Relaxed structures: ScCuSnS3

In ScCuSnS3, one Cu atom in 6 was replaced by Cd or Pb. All runs used one cell of 36 atoms, in which the atoms and the lattice relaxed.

Cd substituting for Cu in ScCuSnS3 (P21/m), 1 in 6, relaxed in r2SCAN:
36
Lattice="-5.7067 0 6.4626 5.9305 0 6.4931 0 9.8453 0" pbc="T T T"
S -0.051 7.384 0.91
Sn 0.667 2.461 3.195
Sn 1.321 7.384 3.203
Sn -2.468 7.384 3.408
S 0.141 5.389 4.769
S -3.745 5.455 4.778
S 4.014 5.453 4.784
S -3.745 9.313 4.778
S 4.014 9.315 4.784
S 0.141 9.379 4.769
S -1.82 2.461 5.526
S 2.104 2.461 5.515
Cu -3.917 7.384 6.011
Cu 3.93 7.384 6.025
Cd 0.041 7.384 6.27
Sc -1.901 0.088 6.506
Sc 2.123 0.069 6.488
Sc -1.901 4.834 6.506
Sc 2.123 4.854 6.488
Cu -3.713 2.461 6.845
Cu 0.199 2.461 6.836
Cu 4.088 2.461 6.855
S -2.055 7.384 7.549
S 2.199 7.384 7.505
S 0.104 0.549 8.115
S 0.104 4.374 8.115
S -3.816 0.572 8.159
S 4.003 0.573 8.167
S 4.003 4.35 8.167
S -3.816 4.35 8.159
Sn -1.095 2.461 9.625
Sn 2.744 2.461 9.626
Sn -0.473 7.384 9.861
S 0.262 2.461 11.988
Sc 0.222 0.014 12.936
Sc 0.222 4.908 12.936

Cd substituting for Cu in ScCuSnS3 (P21/m), 1 in 6, relaxed in PBEsol:
36
Lattice="-5.5902 0 6.3668 5.718 0 6.316 0 9.631 0" pbc="T T T"
S -0.039 7.223 0.955
Sn 0.359 2.408 3.111
Sn 1.579 7.223 3.156
Sn -2.14 7.223 3.348
S 0.065 5.213 4.603
S -3.721 5.323 4.63
S 3.833 5.324 4.592
S -3.721 9.123 4.63
S 3.833 9.122 4.592
S 0.065 9.233 4.603
S 2 2.408 5.35
S -1.813 2.408 5.372
Cu 3.789 7.223 5.85
Cu -3.829 7.223 5.888
Cd 0.007 7.223 6.047
Sc 2.01 0.056 6.34
Sc 2.01 4.76 6.34
Sc -1.892 0.061 6.364
Sc -1.892 4.754 6.364
Cu -3.655 2.408 6.748
Cu 0.136 2.408 6.709
Cu 3.911 2.408 6.71
S -2.032 7.223 7.433
S 2.095 7.223 7.381
S 0.065 0.535 8.011
S 3.859 0.556 8.043
S 0.065 4.28 8.011
S 3.859 4.26 8.043
S -3.727 0.549 8.075
S -3.727 4.266 8.075
Sn -1.417 2.408 9.446
Sn 2.318 2.408 9.431
Sn -0.223 7.223 9.685
S 0.159 2.408 11.699
Sc 0.12 0.004 12.67
Sc 0.12 4.812 12.67

Cd substituting for Cu in ScCuSnS3 (P21/m), 1 in 6, relaxed in HSE06:
36
Lattice="-5.6995 0 6.4561 5.9407 0 6.5022 0 9.8235 0" pbc="T T T"
S -0.063 7.368 0.932
Sn 0.65 2.456 3.212
Sn 1.359 7.368 3.156
Sn -2.463 7.368 3.408
S -3.729 5.426 4.784
S 0.157 5.356 4.773
S 4.035 5.431 4.795
S -3.729 9.31 4.784
S 4.035 9.304 4.795
S 0.157 9.379 4.773
S -1.808 2.456 5.51
S 2.119 2.456 5.497
Cu -3.909 7.368 6.024
Cu 3.904 7.368 6.046
Cd 0.041 7.368 6.221
Sc -1.885 0.09 6.507
Sc 2.125 0.065 6.49
Sc -1.885 4.822 6.507
Sc 2.125 4.846 6.49
Cu 0.218 2.456 6.839
Cu -3.701 2.456 6.851
Cu 4.11 2.456 6.855
S 2.165 7.368 7.526
S -2.018 7.368 7.565
S 0.108 0.527 8.12
S 0.108 4.384 8.12
S -3.818 0.547 8.161
S 4.002 0.553 8.168
S -3.818 4.365 8.161
S 4.002 4.359 8.168
Sn -1.094 2.456 9.621
Sn 2.749 2.456 9.635
Sn -0.438 7.368 9.86
S 0.29 2.456 11.969
Sc 0.241 0.02 12.942
Sc 0.241 4.892 12.942
